Relaxed structures: AuAgIn2

Hydrostatic pressure was applied to AuAgIn2. The atoms and the lattice relaxed at each pressure.

AuAgIn2 (P3m1), unstable to distortion according to a learned potential, relaxed in r2SCAN (VASP):
{"group": "P3m1", "cell": {"a": 3.326, "c": 9.033}, "sites": [["Ag", "1a", 0, 0, 0.9871], ["Au", "1c", "2/3", "1/3", 0.7566], ["In", "1a", 0, 0, 0.5238], ["In", "1b", "1/3", "2/3", 0.2325]]}

AuAgIn2 (P3m1), at 1 GPa, relaxed in r2SCAN (VASP) (doubtful: the cell's symmetry or starting geometry may have kept it from a lower structure):
{"group": "P3m1", "cell": {"a": 3.176, "c": 9.585}, "sites": [["Ag", "1a", 0, 0, 0.9862], ["Au", "1c", "2/3", "1/3", 0.7592], ["In", "1a", 0, 0, 0.5233], ["In", "1b", "1/3", "2/3", 0.2312]]}

AuAgIn2 (P3m1), at 1 GPa, relaxed in PBEsol (VASP):
{"group": "P3m1", "cell": {"a": 3.128, "c": 9.529}, "sites": [["Ag", "1a", 0, 0, 0.9873], ["Au", "1c", "2/3", "1/3", 0.7599], ["In", "1a", 0, 0, 0.5219], ["In", "1b", "1/3", "2/3", 0.2308]]}

AuAgIn2 (P3m1), at 2 GPa, relaxed in r2SCAN (VASP):
{"group": "P3m1", "cell": {"a": 3.155, "c": 9.569}, "sites": [["Ag", "1a", 0, 0, 0.987], ["Au", "1c", "2/3", "1/3", 0.7591], ["In", "1a", 0, 0, 0.5222], ["In", "1b", "1/3", "2/3", 0.2318]]}

AuAgIn2 (P3m1), at 2 GPa, relaxed in PBEsol (VASP):
{"group": "P3m1", "cell": {"a": 3.111, "c": 9.509}, "sites": [["Ag", "1a", 0, 0, 0.9879], ["Au", "1c", "2/3", "1/3", 0.7598], ["In", "1a", 0, 0, 0.521], ["In", "1b", "1/3", "2/3", 0.2313]]}

AuAgIn2 (P3m1), at 3 GPa, relaxed in r2SCAN (VASP):
{"group": "P3m1", "cell": {"a": 3.137, "c": 9.551}, "sites": [["Ag", "1a", 0, 0, 0.9876], ["Au", "1c", "2/3", "1/3", 0.7589], ["In", "1a", 0, 0, 0.5212], ["In", "1b", "1/3", "2/3", 0.2322]]}

AuAgIn2 (P3m1), at 3 GPa, relaxed in PBEsol (VASP):
{"group": "P3m1", "cell": {"a": 3.096, "c": 9.49}, "sites": [["Ag", "1a", 0, 0, 0.9884], ["Au", "1c", "2/3", "1/3", 0.7596], ["In", "1a", 0, 0, 0.5203], ["In", "1b", "1/3", "2/3", 0.2317]]}

AuAgIn2 (P3m1), at 4 GPa, relaxed in r2SCAN (VASP):
{"group": "P3m1", "cell": {"a": 3.121, "c": 9.532}, "sites": [["Ag", "1a", 0, 0, 0.9882], ["Au", "1c", "2/3", "1/3", 0.7588], ["In", "1a", 0, 0, 0.5204], ["In", "1b", "1/3", "2/3", 0.2326]]}

AuAgIn2 (P3m1), at 4 GPa, relaxed in PBEsol (VASP):
{"group": "P3m1", "cell": {"a": 3.082, "c": 9.47}, "sites": [["Ag", "1a", 0, 0, 0.9889], ["Au", "1c", "2/3", "1/3", 0.7594], ["In", "1a", 0, 0, 0.5196], ["In", "1b", "1/3", "2/3", 0.2321]]}
